Relaxed structures: WMo2S2Se4

In WMo2S2Se4, every Mo atom was replaced by Ti, Zr, Ta or Re. Each began in the structure of WMo2S2Se4, and the atoms and the lattice relaxed within its symmetry.

WMo2S2Se4 (P3m1), unstable to distortion according to a learned potential, relaxed in r2SCAN+D3(BJ) (VASP):
{"group": "P3m1", "cell": {"a": 3.252, "c": 19.802}, "sites": [["Mo", "1a", 0, 0, 0.3479], ["Mo", "1b", "1/3", "2/3", 0.6784], ["S", "1b", "1/3", "2/3", 0.0763], ["S", "1b", "1/3", "2/3", 0.9213], ["Se", "1a", 0, 0, 0.5938], ["Se", "1a", 0, 0, 0.763], ["Se", "1b", "1/3", "2/3", 0.2633], ["Se", "1b", "1/3", "2/3", 0.4325], ["W", "1a", 0, 0, 0.9988]]}

WMo2S2Se4 (P3m1), unstable to distortion according to a learned potential, relaxed in rev-vdW-DF2 (VASP):
{"group": "P3m1", "cell": {"a": 3.253, "c": 19.836}, "sites": [["Mo", "1a", 0, 0, 0.3482], ["Mo", "1b", "1/3", "2/3", 0.6785], ["S", "1b", "1/3", "2/3", 0.0765], ["S", "1b", "1/3", "2/3", 0.9203], ["Se", "1a", 0, 0, 0.593], ["Se", "1a", 0, 0, 0.7639], ["Se", "1b", "1/3", "2/3", 0.2628], ["Se", "1b", "1/3", "2/3", 0.4337], ["W", "1a", 0, 0, 0.9984]]}

WTi2S2Se4 (P3m1), unstable to distortion according to a learned potential, relaxed in rev-vdW-DF2 (VASP):
{"group": "P3m1", "cell": {"a": 3.349, "c": 19.494}, "sites": [["S", "1b", "1/3", "2/3", 0.0774], ["S", "1b", "1/3", "2/3", 0.9217], ["Se", "1a", 0, 0, 0.5939], ["Se", "1a", 0, 0, 0.7633], ["Se", "1b", "1/3", "2/3", 0.2622], ["Se", "1b", "1/3", "2/3", 0.4317], ["Ti", "1a", 0, 0, 0.347], ["Ti", "1b", "1/3", "2/3", 0.6784], ["W", "1a", 0, 0, 0.9996]]}

WZr2S2Se4 (P3m1), unstable to distortion according to a learned potential, relaxed in r2SCAN+D3(BJ) (VASP):
{"group": "P3m1", "cell": {"a": 3.497, "c": 19.771}, "sites": [["S", "1b", "1/3", "2/3", 0.0738], ["S", "1b", "1/3", "2/3", 0.9256], ["Se", "1a", 0, 0, 0.5933], ["Se", "1a", 0, 0, 0.7681], ["Se", "1b", "1/3", "2/3", 0.2573], ["Se", "1b", "1/3", "2/3", 0.4321], ["W", "1a", 0, 0, 0.9997], ["Zr", "1a", 0, 0, 0.3447], ["Zr", "1b", "1/3", "2/3", 0.6806]]}

WZr2S2Se4 (P3m1), unstable to distortion according to a learned potential, relaxed in rev-vdW-DF2 (VASP):
{"group": "P3m1", "cell": {"a": 3.489, "c": 19.721}, "sites": [["S", "1b", "1/3", "2/3", 0.0748], ["S", "1b", "1/3", "2/3", 0.9248], ["Se", "1a", 0, 0, 0.592], ["Se", "1a", 0, 0, 0.7694], ["Se", "1b", "1/3", "2/3", 0.2559], ["Se", "1b", "1/3", "2/3", 0.4334], ["W", "1a", 0, 0, 0.9999], ["Zr", "1a", 0, 0, 0.3446], ["Zr", "1b", "1/3", "2/3", 0.6805]]}

WRe2S2Se4 (P3m1), unstable to distortion according to a learned potential, relaxed in rev-vdW-DF2 (VASP):
{"group": "P3m1", "cell": {"a": 3.19, "c": 20.026}, "sites": [["Re", "1a", 0, 0, 0.3463], ["Re", "1b", "1/3", "2/3", 0.6791], ["S", "1b", "1/3", "2/3", 0.0784], ["S", "1b", "1/3", "2/3", 0.9213], ["Se", "1a", 0, 0, 0.5909], ["Se", "1a", 0, 0, 0.7661], ["Se", "1b", "1/3", "2/3", 0.2589], ["Se", "1b", "1/3", "2/3", 0.4344], ["W", "1a", 0, 0, 0.9999]]}

WTi2S2Se4 (P3m1), held on the lattice of WMo2S2Se4, relaxed in r2SCAN+D3(BJ) (VASP):
{"group": "P3m1", "cell": {"a": 3.252, "c": 19.812}, "sites": [["S", "1b", "1/3", "2/3", 0.0774], ["S", "1b", "1/3", "2/3", 0.9225], ["Se", "1a", 0, 0, 0.5949], ["Se", "1a", 0, 0, 0.7626], ["Se", "1b", "1/3", "2/3", 0.2626], ["Se", "1b", "1/3", "2/3", 0.4303], ["Ti", "1a", 0, 0, 0.3464], ["Ti", "1b", "1/3", "2/3", 0.6787], ["W", "1a", 0, 0, 0]]}

WTi2S2Se4 (P3m1), held on the lattice of WMo2S2Se4, relaxed in rev-vdW-DF2 (VASP):
{"group": "P3m1", "cell": {"a": 3.253, "c": 19.855}, "sites": [["S", "1b", "1/3", "2/3", 0.0778], ["S", "1b", "1/3", "2/3", 0.9218], ["Se", "1a", 0, 0, 0.5935], ["Se", "1a", 0, 0, 0.7635], ["Se", "1b", "1/3", "2/3", 0.2618], ["Se", "1b", "1/3", "2/3", 0.4318], ["Ti", "1a", 0, 0, 0.3468], ["Ti", "1b", "1/3", "2/3", 0.6785], ["W", "1a", 0, 0, 0.9998]]}
